Relaxed structures: SnTiO3

In SnTiO3, a fraction x of the Ti atoms was replaced by Zr. Every composition used one cell of 10 atoms with 2 of these sites, and the atoms and the lattice relaxed.

SnTiO3 (P4mm), relaxed in LDA (CP2K):
{"group": "P4mm", "cell": {"a": 3.784, "c": 4.328}, "sites": [["O", "1a", 0, 0, 0.0094], ["O", "2c", 0, 0.5, 0.5243], ["Sn", "1b", 0.5, 0.5, 0.8448], ["Ti", "1a", 0, 0, 0.407]]}

Sn2ZrTiO6 (I4mm), unstable to distortion according to a learned potential, relaxed in LDA (CP2K):
{"group": "I4mm", "cell": {"a": 5.554, "c": 8.4}, "sites": [["O", "2a", 0, 0, 0.504], ["O", "2a", 0, 0, 0.9812], ["O", "8c", 0.2437, 0.2437, 0.7632], ["Sn", "4b", 0, 0.5, 0.4255], ["Ti", "2a", 0, 0, 0.7143], ["Zr", "2a", 0, 0, 0.2065]]}

SnZrO3 (P4mm), relaxed in LDA (CP2K):
{"group": "P4mm", "cell": {"a": 4.038, "c": 4.254}, "sites": [["O", "1b", 0.5, 0.5, 0.9719], ["O", "2c", 0, 0.5, 0.5325], ["Sn", "1a", 0, 0, 0.8475], ["Zr", "1b", 0.5, 0.5, 0.4254]]}
